Relaxed structures: HfGeO4

One point defect at a time was put into HfGeO4: O vacancy; H interstitial. The perfect cell has 36 atoms. Its lattice was held, and the atoms relaxed.

HfGeO4 (I41/amd), relaxed in HSE06:
{"group": "I4_1/amd", "origin": 2, "cell": {"a": 6.678, "c": 6.247}, "sites": [["Ge", "4b", 0, 0.25, 0.375], ["Hf", "4a", 0, 0.25, 0.875], ["O", "16h", 0, 0.0629, 0.1814]]}

HfGeO4 (I41/amd), relaxed in r2SCAN+rVV10:
{"group": "I4_1/amd", "origin": 2, "cell": {"a": 6.652, "c": 6.248}, "sites": [["Ge", "4a", 0, 0.25, 0.875], ["Hf", "4b", 0, 0.25, 0.375], ["O", "16h", 0, 0.0621, 0.6814]]}

A neutral O vacancy in HfGeO4 (I41/amd), 36-atom cell, relaxed in HSE06:
35
Lattice="-6.678 0 0 0 -6.678 0 3.339 -3.339 9.3703" pbc="T T T"
O -4.58 -6.721 0.342
O -2.098 -6.721 0.342
O -4.581 -3.337 1.209
O -2.097 -3.337 1.209
Ge -3.339 -6.698 1.567
Hf 0 -3.304 1.562
O 0 -5.394 1.904
O 0 -1.21 1.901
O -3.339 -5.432 2.758
O -3.339 -1.232 2.801
Ge 0 -6.639 3.104
Hf -3.339 -3.326 3.054
O -1.248 -3.248 3.514
O 1.248 -3.248 3.514
O -1.241 -6.646 4.327
O 1.241 -6.646 4.327
Hf -3.339 -6.676 4.686
Ge 0 -3.198 4.729
O -3.339 -4.593 5.041
O -3.339 -2.068 5.066
O 0 -4.524 5.874
O 0 -8.7 6.05
Hf 0 -6.582 6.178
Ge -3.339 -3.338 6.243
O -2.077 -6.68 6.603
O 2.077 -6.68 6.603
O -2.082 -3.348 7.463
O 2.082 -3.348 7.463
Ge -3.339 -6.666 7.807
Hf 0 -3.538 7.865
O 0 -5.554 8.124
O -3.339 -7.93 8.997
O -3.339 -5.417 9.012
Ge 0 -7.067 9.288
Hf -3.339 -10.011 9.361

A neutral O vacancy in HfGeO4 (I41/amd), 36-atom cell, relaxed in PBEsol:
35
Lattice="-6.6722 0 0 0 -6.6722 0 3.3361 -3.3361 9.3775" pbc="T T T"
O -4.578 -6.713 0.329
O -2.094 -6.713 0.329
O -4.579 -3.337 1.218
O -2.094 -3.337 1.218
Ge -3.336 -6.692 1.569
Hf 0 -3.3 1.564
O 0 -5.389 1.89
O 0 -1.211 1.886
O -3.336 -5.427 2.779
O -3.336 -1.234 2.816
Ge 0 -6.634 3.105
Hf -3.336 -3.325 3.058
O -5.424 -3.24 3.499
O -1.248 -3.24 3.499
O -1.242 -6.644 4.344
O 1.242 -6.644 4.344
Hf -3.336 -6.671 4.69
Ge 0 -3.186 4.733
O -3.336 -4.59 5.029
O -3.336 -2.068 5.05
O 0 -4.522 5.885
O 0 -8.691 6.083
Hf 0 -6.576 6.183
Ge -3.336 -3.336 6.248
O -2.074 -6.675 6.593
O 2.074 -6.675 6.593
O -2.078 -3.34 7.484
O 2.078 -3.34 7.484
Ge -3.336 -6.655 7.814
Hf 0 -3.537 7.871
O 0 -5.551 8.118
O -3.336 -7.92 9.02
O -3.336 -5.406 9.034
Ge 0 -7.083 9.291
Hf -3.336 -9.999 9.369

A neutral O vacancy in HfGeO4 (I41/amd), 36-atom cell, relaxed in r2SCAN:
35
Lattice="-6.671 0 0 0 -6.671 0 3.3355 -3.3355 9.3875" pbc="T T T"
O -4.579 -6.717 0.345
O -2.092 -6.717 0.345
O -4.579 -3.331 1.206
O -2.092 -3.331 1.206
Ge -3.336 -6.694 1.571
Hf 0 -3.3 1.564
O 0 -5.385 1.908
O 0 -1.213 1.906
O -3.336 -5.424 2.763
O -3.336 -1.236 2.808
Ge 0 -6.631 3.11
Hf -3.336 -3.324 3.059
O -1.251 -3.245 3.519
O 1.251 -3.245 3.519
O -1.244 -6.64 4.335
O 1.244 -6.64 4.335
Hf -3.336 -6.669 4.696
Ge 0 -3.193 4.736
O -3.336 -4.591 5.052
O -3.336 -2.062 5.076
O 0 -4.521 5.883
O 0 -8.687 6.062
Hf 0 -6.575 6.19
Ge -3.336 -3.335 6.256
O -2.071 -6.672 6.616
O 2.071 -6.672 6.616
O -2.076 -3.342 7.478
O 2.076 -3.342 7.478
Ge -3.336 -6.657 7.822
Hf 0 -3.534 7.881
O 0 -5.547 8.14
O -3.336 -7.924 9.014
O -3.336 -5.406 9.028
Ge 0 -7.066 9.3
Hf -3.336 -10 9.379

A neutral O vacancy in HfGeO4 (I41/amd), 36-atom cell, relaxed in r2SCAN+rVV10:
35
Lattice="-6.6521 0 0 0 -6.6521 0 3.3261 -3.3261 9.3721" pbc="T T T"
O -4.568 -6.697 0.345
O -2.084 -6.697 0.345
O -4.566 -3.324 1.199
O -2.086 -3.324 1.199
Ge -3.326 -6.678 1.569
Hf 0 -3.29 1.559
O 0 -5.369 1.905
O 0 -1.211 1.903
O -3.326 -5.409 2.76
O -3.326 -1.236 2.804
Ge 0 -6.613 3.106
Hf -3.326 -3.317 3.054
O -5.403 -3.237 3.511
O -1.249 -3.237 3.511
O -1.242 -6.623 4.329
O 1.242 -6.623 4.329
Hf -3.326 -6.651 4.688
Ge 0 -3.183 4.728
O -3.326 -4.58 5.043
O -3.326 -2.056 5.066
O 0 -4.509 5.875
O 0 -8.662 6.055
Hf 0 -6.556 6.184
Ge -3.326 -3.325 6.246
O -2.064 -6.654 6.606
O 2.064 -6.654 6.606
O -2.068 -3.329 7.466
O 2.068 -3.329 7.466
Ge -3.326 -6.637 7.809
Hf 0 -3.515 7.869
O 0 -5.53 8.131
O -3.326 -7.901 9.001
O -3.326 -5.387 9.013
Ge 0 -7.051 9.278
Hf -3.326 -9.97 9.366

A neutral H interstitial in HfGeO4 (I41/amd), 36-atom cell, spin-polarized, relaxed in HSE06:
37
Lattice="-6.678 0 0 0 -6.678 0 3.339 -3.339 9.3703" pbc="T T T"
O -2.089 -6.665 0.32
O -4.598 -6.45 0.398
H -4.727 -4.785 0.95
O -4.692 -3.842 1.227
O -2.165 -3.345 1.221
Ge -3.309 -6.732 1.552
Hf -0.137 -3.306 1.555
O -0.092 -5.399 1.913
O 0.031 -1.216 1.883
O -3.389 -1.316 2.731
O -3.249 -5.493 2.794
Ge 0.006 -6.651 3.114
Hf -3.324 -3.4 3.141
O -5.415 -3.234 3.437
O -1.247 -3.246 3.458
O -1.233 -6.701 4.324
O 1.28 -6.62 4.293
Ge 0.027 -3.221 4.65
Hf -3.309 -6.686 4.681
O -3.316 -4.571 5.028
O -3.28 -2.086 5.021
O -0.015 -4.501 5.789
O 0.041 -8.68 5.897
Hf 0.048 -6.561 6.243
Ge -3.284 -3.319 6.24
O 2.15 -6.676 6.539
O -2.052 -6.615 6.606
O 2.134 -3.251 7.431
O -2.05 -3.323 7.468
Ge -3.323 -6.658 7.792
Hf 0.045 -3.163 7.761
O 0.261 -5.252 7.955
O 0.015 -7.735 8.168
O -3.394 -7.906 9.002
O -3.326 -5.414 9.021
Ge -0.082 -6.355 9.337
Hf 3.321 -9.987 9.352

A neutral H interstitial in HfGeO4 (I41/amd), 36-atom cell, spin-polarized, relaxed in PBEsol:
37
Lattice="-6.6722 0 0 0 -6.6722 0 3.3361 -3.3361 9.3775" pbc="T T T"
O -2.088 -6.659 0.302
O -4.597 -6.39 0.387
H -4.702 -4.814 0.904
O -4.679 -3.847 1.214
O -2.152 -3.355 1.243
Ge -3.31 -6.754 1.55
Hf -0.122 -3.304 1.557
O -0.099 -5.393 1.899
O 0.044 -1.214 1.87
O -3.241 -5.502 2.804
O -3.396 -1.327 2.765
Ge 0.006 -6.642 3.118
Hf -3.316 -3.417 3.143
O -5.409 -3.244 3.413
O -1.245 -3.234 3.453
O -1.233 -6.695 4.346
O 1.277 -6.603 4.316
Hf -3.309 -6.69 4.683
Ge 0.034 -3.209 4.653
O -3.306 -4.579 5.017
O -3.289 -2.093 5.013
O -0.016 -4.483 5.819
O 0.051 -8.658 5.914
Hf 0.041 -6.547 6.249
Ge -3.282 -3.326 6.247
O 2.138 -6.657 6.536
O -2.055 -6.62 6.592
O -2.05 -3.316 7.494
O 2.127 -3.26 7.453
Ge -3.323 -6.653 7.798
Hf 0.04 -3.142 7.767
O 0.22 -5.234 7.96
O 0.021 -7.716 8.164
O -3.404 -7.899 9.023
O -3.304 -5.407 9.044
Hf 3.315 -9.976 9.361
Ge -0.077 -6.338 9.362

A neutral H interstitial in HfGeO4 (I41/amd), 36-atom cell, spin-polarized, relaxed in r2SCAN:
37
Lattice="-6.671 0 0 0 -6.671 0 3.3355 -3.3355 9.3875" pbc="T T T"
O -2.082 -6.655 0.321
O -4.595 -6.442 0.396
H -4.719 -4.781 0.944
O -4.688 -3.836 1.23
O -2.162 -3.345 1.22
Ge -3.305 -6.729 1.555
Hf -0.138 -3.301 1.558
O -0.095 -5.39 1.918
O 0.036 -1.218 1.886
O -3.39 -1.321 2.736
O -3.243 -5.487 2.798
Ge 0.007 -6.644 3.12
Hf -3.322 -3.401 3.147
O -5.407 -3.233 3.445
O -1.249 -3.24 3.464
O -1.235 -6.699 4.332
O 1.282 -6.613 4.301
Hf -3.306 -6.681 4.69
Ge 0.026 -3.215 4.659
O -3.312 -4.572 5.037
O -3.275 -2.082 5.031
O -0.019 -4.499 5.798
O 0.039 -8.666 5.91
Hf 0.048 -6.553 6.255
Ge -3.28 -3.317 6.252
O 2.144 -6.673 6.55
O -2.046 -6.605 6.619
O 2.128 -3.244 7.443
O -2.044 -3.323 7.482
Ge -3.321 -6.652 7.806
Hf 0.044 -3.154 7.777
O 0.27 -5.242 7.97
O 0.013 -7.727 8.188
O -3.39 -7.901 9.018
O -3.323 -5.405 9.036
Hf 3.318 -9.977 9.369
Ge -0.087 -6.34 9.357

A neutral H interstitial in HfGeO4 (I41/amd), 36-atom cell, spin-polarized, relaxed in r2SCAN+rVV10:
37
Lattice="-6.6521 0 0 0 -6.6521 0 3.3261 -3.3261 9.3721" pbc="T T T"
O -2.075 -6.638 0.32
O -4.583 -6.415 0.396
H -4.702 -4.775 0.937
O -4.673 -3.83 1.232
O -2.157 -3.331 1.216
Ge -3.295 -6.713 1.552
Hf -0.137 -3.292 1.554
O -0.101 -5.373 1.915
O 0.045 -1.215 1.881
O -3.387 -1.32 2.733
O -3.226 -5.473 2.793
Ge 0.008 -6.625 3.114
Hf -3.315 -3.395 3.139
O -5.392 -3.225 3.439
O -1.249 -3.226 3.457
O -1.231 -6.686 4.326
O 1.281 -6.588 4.294
Hf -3.296 -6.665 4.681
Ge 0.023 -3.203 4.652
O -3.304 -4.565 5.029
O -3.265 -2.078 5.022
O -0.026 -4.486 5.789
O 0.04 -8.637 5.902
Hf 0.048 -6.532 6.245
Ge -3.27 -3.311 6.241
O 2.136 -6.659 6.539
O -2.038 -6.586 6.608
O 2.121 -3.232 7.431
O -2.037 -3.317 7.472
Ge -3.312 -6.634 7.793
Hf 0.044 -3.14 7.767
O 0.279 -5.223 7.959
O 0.01 -7.703 8.178
O -3.381 -7.879 9.005
O -3.313 -5.388 9.021
Ge -0.093 -6.315 9.343
Hf 3.309 -9.95 9.353
